Relaxed structures: Ca2N2S

A uniaxial stress strained Ca2N2S along [010]. Positive strain is tensile. Indices refer to the conventional cell of the ordered crystal (C2/c). The atoms and the rest of the lattice relaxed, so that the only stress is the imposed one.

Ca2N2S (C2/c), relaxed in HSE06 (our DFT code):
{"group": "C2/c", "cell": {"a": 13.646, "b": 4.134, "c": 6.722, "beta": 107.23}, "sites": [["Ca", "8f", 0.1253, 0.2068, 0.1701], ["N", "8f", 0.225, 0.1608, 0.5399], ["S", "4e", 0, 0.2866, 0.75]]}

Ca2N2S (C2/c), relaxed in LDA (CP2K):
{"group": "C2/c", "cell": {"a": 13.441, "b": 3.817, "c": 6.617, "beta": 105.54}, "sites": [["Ca", "8f", 0.127, 0.2619, 0.1529], ["N", "8f", 0.2233, 0.1566, 0.5415], ["S", "4e", 0, 0.2433, 0.75]]}

Ca2N2S (C2/c), -0.8% uniaxial strain along [010], relaxed in r2SCAN (our DFT code):
{"group": "C2/c", "cell": {"a": 13.739, "b": 3.892, "c": 6.744, "beta": 106.08}, "sites": [["Ca", "8f", 0.1261, 0.2475, 0.156], ["N", "8f", 0.2239, 0.1617, 0.5415], ["S", "4e", 0, 0.2555, 0.75]]}

Ca2N2S (C2/c), -0.8% uniaxial strain along [010], relaxed in PBEsol (our DFT code):
{"group": "C2/c", "cell": {"a": 13.592, "b": 3.83, "c": 6.692, "beta": 105.76}, "sites": [["Ca", "8f", 0.1262, 0.2566, 0.1527], ["N", "8f", 0.2239, 0.158, 0.5415], ["S", "4e", 0, 0.2473, 0.75]]}

Ca2N2S (C2/c), -0.8% uniaxial strain along [010], relaxed in HSE06 (our DFT code):
{"group": "C2/c", "cell": {"a": 13.687, "b": 4.102, "c": 6.733, "beta": 107.35}, "sites": [["Ca", "8f", 0.1253, 0.2077, 0.1698], ["N", "8f", 0.2248, 0.1616, 0.5399], ["S", "4e", 0, 0.2862, 0.75]]}

Ca2N2S (C2/c), +0.8% uniaxial strain along [010], relaxed in r2SCAN (our DFT code):
{"group": "C2/c", "cell": {"a": 13.677, "b": 3.955, "c": 6.722, "beta": 105.93}, "sites": [["Ca", "8f", 0.1259, 0.243, 0.1573], ["N", "8f", 0.2239, 0.1618, 0.5414], ["S", "4e", 0, 0.2589, 0.75]]}

Ca2N2S (C2/c), +0.8% uniaxial strain along [010], relaxed in PBEsol (our DFT code):
{"group": "C2/c", "cell": {"a": 13.529, "b": 3.892, "c": 6.667, "beta": 105.57}, "sites": [["Ca", "8f", 0.126, 0.2521, 0.1539], ["N", "8f", 0.2238, 0.1588, 0.5415], ["S", "4e", 0, 0.2509, 0.75]]}

Ca2N2S (C2/c), +0.8% uniaxial strain along [010], relaxed in HSE06 (our DFT code):
{"group": "C2/c", "cell": {"a": 13.601, "b": 4.168, "c": 6.708, "beta": 107.1}, "sites": [["Ca", "8f", 0.1253, 0.2061, 0.1704], ["N", "8f", 0.2254, 0.1599, 0.54], ["S", "4e", 0, 0.2867, 0.75]]}

Ca2N2S (C2/c), +1.6% uniaxial strain along [010], relaxed in r2SCAN (our DFT code):
{"group": "C2/c", "cell": {"a": 13.644, "b": 3.986, "c": 6.711, "beta": 105.85}, "sites": [["Ca", "8f", 0.1259, 0.2409, 0.1579], ["N", "8f", 0.2239, 0.1616, 0.5413], ["S", "4e", 0, 0.2604, 0.75]]}

Ca2N2S (C2/c), +1.6% uniaxial strain along [010], relaxed in PBEsol (our DFT code):
{"group": "C2/c", "cell": {"a": 13.496, "b": 3.922, "c": 6.654, "beta": 105.47}, "sites": [["Ca", "8f", 0.1259, 0.2499, 0.1545], ["N", "8f", 0.2238, 0.159, 0.5415], ["S", "4e", 0, 0.2526, 0.75]]}

Ca2N2S (C2/c), +1.6% uniaxial strain along [010], relaxed in HSE06 (our DFT code):
{"group": "C2/c", "cell": {"a": 13.554, "b": 4.201, "c": 6.693, "beta": 106.94}, "sites": [["Ca", "8f", 0.1253, 0.2057, 0.1704], ["N", "8f", 0.2257, 0.1587, 0.5399], ["S", "4e", 0, 0.2867, 0.75]]}

Ca2N2S (C2/c), +1.6% uniaxial strain along [010], relaxed in LDA (CP2K):
{"group": "C2/c", "cell": {"a": 13.376, "b": 3.878, "c": 6.592, "beta": 105.31}, "sites": [["Ca", "8f", 0.1268, 0.2575, 0.1541], ["N", "8f", 0.2233, 0.157, 0.5414], ["S", "4e", 0, 0.247, 0.75]]}

Ca2N2S (C2/c), +1.6% uniaxial strain along [010], other dimensions held, relaxed in r2SCAN (our DFT code):
{"group": "C2/c", "cell": {"a": 13.706, "b": 3.986, "c": 6.733, "beta": 105.99}, "sites": [["Ca", "8f", 0.1258, 0.2389, 0.1583], ["N", "8f", 0.224, 0.1624, 0.5415], ["S", "4e", 0, 0.2618, 0.75]]}

Ca2N2S (C2/c), +1.6% uniaxial strain along [010], other dimensions held, relaxed in PBEsol (our DFT code):
{"group": "C2/c", "cell": {"a": 13.562, "b": 3.922, "c": 6.68, "beta": 105.68}, "sites": [["Ca", "8f", 0.1258, 0.2472, 0.155], ["N", "8f", 0.2239, 0.1601, 0.5418], ["S", "4e", 0, 0.2545, 0.75]]}

Ca2N2S (C2/c), +1.6% uniaxial strain along [010], other dimensions held, relaxed in HSE06 (our DFT code):
{"group": "C2/c", "cell": {"a": 13.644, "b": 4.201, "c": 6.722, "beta": 107.22}, "sites": [["Ca", "8f", 0.1252, 0.2031, 0.1709], ["N", "8f", 0.2256, 0.1603, 0.5401], ["S", "4e", 0, 0.2881, 0.75]]}
